Relaxed structures: IrRh3

In IrRh3, every Rh atom was replaced by Cu, Ru or Pt. Each began in the structure of IrRh3, and the atoms and the lattice relaxed within its symmetry.

IrRh3 (Pmmm), relaxed in AM05 (VASP):
{"group": "Pmmm", "cell": {"a": 2.673, "b": 3.781, "c": 5.344}, "sites": [["Ir", "1c", 0, 0, 0.5], ["Rh", "1a", 0, 0, 0], ["Rh", "2t", 0.5, 0.5, 0.2512]]}

IrRh3 (Pmmm), relaxed in OFR2 (VASP):
{"group": "Pmmm", "cell": {"a": 2.686, "b": 3.8, "c": 5.371}, "sites": [["Ir", "1c", 0, 0, 0.5], ["Rh", "1a", 0, 0, 0], ["Rh", "2t", 0.5, 0.5, 0.2511]]}

IrRh3 (Pmmm), relaxed in HSE06 (our DFT code):
{"group": "Pmmm", "cell": {"a": 2.677, "b": 3.789, "c": 5.361}, "sites": [["Ir", "1c", 0, 0, 0.5], ["Rh", "1a", 0, 0, 0], ["Rh", "2t", 0.5, 0.5, 0.2519]]}

IrCu3 (Pmmm), relaxed in PBEsol (our DFT code):
{"group": "Pmmm", "cell": {"a": 2.542, "b": 3.696, "c": 5.191}, "sites": [["Cu", "1a", 0, 0, 0], ["Cu", "2t", 0.5, 0.5, 0.2426], ["Ir", "1c", 0, 0, 0.5]]}

IrCu3 (Pmmm), relaxed in AM05 (VASP):
{"group": "Pmmm", "cell": {"a": 2.541, "b": 3.701, "c": 5.182}, "sites": [["Cu", "1a", 0, 0, 0], ["Cu", "2t", 0.5, 0.5, 0.2433], ["Ir", "1c", 0, 0, 0.5]]}

IrCu3 (Pmmm), relaxed in r2SCAN+SOC (our DFT code):
{"group": "Pmmm", "cell": {"a": 2.565, "b": 3.707, "c": 5.197}, "sites": [["Cu", "1a", 0, 0, 0], ["Cu", "2t", 0.5, 0.5, 0.2436], ["Ir", "1c", 0, 0, 0.5]]}

IrCu3 (Pmmm), relaxed in OFR2 (VASP):
{"group": "Pmmm", "cell": {"a": 2.545, "b": 3.703, "c": 5.19}, "sites": [["Cu", "1a", 0, 0, 0], ["Cu", "2t", 0.5, 0.5, 0.2423], ["Ir", "1c", 0, 0, 0.5]]}

IrCu3 (Pmmm), relaxed in HSE06 (our DFT code):
{"group": "Pmmm", "cell": {"a": 2.508, "b": 3.867, "c": 5.226}, "sites": [["Cu", "1a", 0, 0, 0], ["Cu", "2t", 0.5, 0.5, 0.2472], ["Ir", "1c", 0, 0, 0.5]]}

IrCu3 (Pmmm), relaxed in LDA (SIESTA):
{"group": "Pmmm", "cell": {"a": 2.522, "b": 3.633, "c": 5.145}, "sites": [["Cu", "1a", 0, 0, 0], ["Cu", "2t", 0.5, 0.5, 0.2403], ["Ir", "1c", 0, 0, 0.5]]}

IrRu3 (Pmmm), relaxed in r2SCAN (our DFT code):
{"group": "Pmmm", "cell": {"a": 2.683, "b": 3.803, "c": 5.37}, "sites": [["Ir", "1c", 0, 0, 0.5], ["Ru", "1a", 0, 0, 0], ["Ru", "2t", 0.5, 0.5, 0.2465]]}

IrRu3 (Pmmm), relaxed in PBEsol (our DFT code):
{"group": "Pmmm", "cell": {"a": 2.672, "b": 3.787, "c": 5.347}, "sites": [["Ir", "1c", 0, 0, 0.5], ["Ru", "1a", 0, 0, 0], ["Ru", "2t", 0.5, 0.5, 0.2467]]}

IrRu3 (Pmmm), relaxed in AM05 (VASP):
{"group": "Pmmm", "cell": {"a": 2.662, "b": 3.772, "c": 5.328}, "sites": [["Ir", "1c", 0, 0, 0.5], ["Ru", "1a", 0, 0, 0], ["Ru", "2t", 0.5, 0.5, 0.246]]}

IrRu3 (Pmmm), relaxed in r2SCAN+SOC (our DFT code):
{"group": "Pmmm", "cell": {"a": 2.683, "b": 3.803, "c": 5.371}, "sites": [["Ir", "1c", 0, 0, 0.5], ["Ru", "1a", 0, 0, 0], ["Ru", "2t", 0.5, 0.5, 0.2464]]}

IrRu3 (Pmmm), relaxed in OFR2 (VASP):
{"group": "Pmmm", "cell": {"a": 2.677, "b": 3.795, "c": 5.359}, "sites": [["Ir", "1c", 0, 0, 0.5], ["Ru", "1a", 0, 0, 0], ["Ru", "2t", 0.5, 0.5, 0.2464]]}

IrRu3 (Pmmm), relaxed in HSE06 (our DFT code):
{"group": "Pmmm", "cell": {"a": 2.665, "b": 3.776, "c": 5.335}, "sites": [["Ir", "1c", 0, 0, 0.5], ["Ru", "1a", 0, 0, 0], ["Ru", "2t", 0.5, 0.5, 0.2462]]}

IrPt3 (Pmmm), relaxed in AM05 (VASP):
{"group": "Pmmm", "cell": {"a": 2.756, "b": 3.87, "c": 5.499}, "sites": [["Ir", "1c", 0, 0, 0.5], ["Pt", "1a", 0, 0, 0], ["Pt", "2t", 0.5, 0.5, 0.2555]]}

IrPt3 (Pmmm), relaxed in r2SCAN+SOC (our DFT code):
{"group": "Pmmm", "cell": {"a": 2.787, "b": 3.89, "c": 5.545}, "sites": [["Ir", "1c", 0, 0, 0.5], ["Pt", "1a", 0, 0, 0], ["Pt", "2t", 0.5, 0.5, 0.2558]]}

IrPt3 (Pmmm), relaxed in OFR2 (VASP):
{"group": "Pmmm", "cell": {"a": 2.771, "b": 3.884, "c": 5.525}, "sites": [["Ir", "1c", 0, 0, 0.5], ["Pt", "1a", 0, 0, 0], ["Pt", "2t", 0.5, 0.5, 0.2556]]}

IrPt3 (Pmmm), relaxed in HSE06 (our DFT code):
{"group": "Pmmm", "cell": {"a": 2.82, "b": 3.832, "c": 5.495}, "sites": [["Ir", "1c", 0, 0, 0.5], ["Pt", "1a", 0, 0, 0], ["Pt", "2t", 0.5, 0.5, 0.2569]]}

IrCu3 (Pmmm), held on the lattice of IrRh3, relaxed in r2SCAN (our DFT code):
{"group": "Pmmm", "cell": {"a": 2.694, "b": 3.812, "c": 5.388}, "sites": [["Cu", "1a", 0, 0, 0], ["Cu", "2t", 0.5, 0.5, 0.2528], ["Ir", "1c", 0, 0, 0.5]]}

IrCu3 (Pmmm), held on the lattice of IrRh3, relaxed in PBEsol (our DFT code):
{"group": "Pmmm", "cell": {"a": 2.681, "b": 3.793, "c": 5.361}, "sites": [["Cu", "1a", 0, 0, 0], ["Cu", "2t", 0.5, 0.5, 0.2522], ["Ir", "1c", 0, 0, 0.5]]}

IrCu3 (Pmmm), held on the lattice of IrRh3, relaxed in AM05 (VASP):
{"group": "Pmmm", "cell": {"a": 2.673, "b": 3.781, "c": 5.344}, "sites": [["Cu", "1a", 0, 0, 0], ["Cu", "2t", 0.5, 0.5, 0.252], ["Ir", "1c", 0, 0, 0.5]]}

IrCu3 (Pmmm), held on the lattice of IrRh3, relaxed in r2SCAN+SOC (our DFT code):
{"group": "Pmmm", "cell": {"a": 2.694, "b": 3.815, "c": 5.39}, "sites": [["Cu", "1a", 0, 0, 0], ["Cu", "2t", 0.5, 0.5, 0.2536], ["Ir", "1c", 0, 0, 0.5]]}

IrCu3 (Pmmm), held on the lattice of IrRh3, relaxed in OFR2 (VASP):
{"group": "Pmmm", "cell": {"a": 2.686, "b": 3.8, "c": 5.372}, "sites": [["Cu", "1a", 0, 0, 0], ["Cu", "2t", 0.5, 0.5, 0.252], ["Ir", "1c", 0, 0, 0.5]]}

IrCu3 (Pmmm), held on the lattice of IrRh3, relaxed in HSE06 (our DFT code):
{"group": "Pmmm", "cell": {"a": 2.677, "b": 3.789, "c": 5.361}, "sites": [["Cu", "1a", 0, 0, 0], ["Cu", "2t", 0.5, 0.5, 0.2541], ["Ir", "1c", 0, 0, 0.5]]}
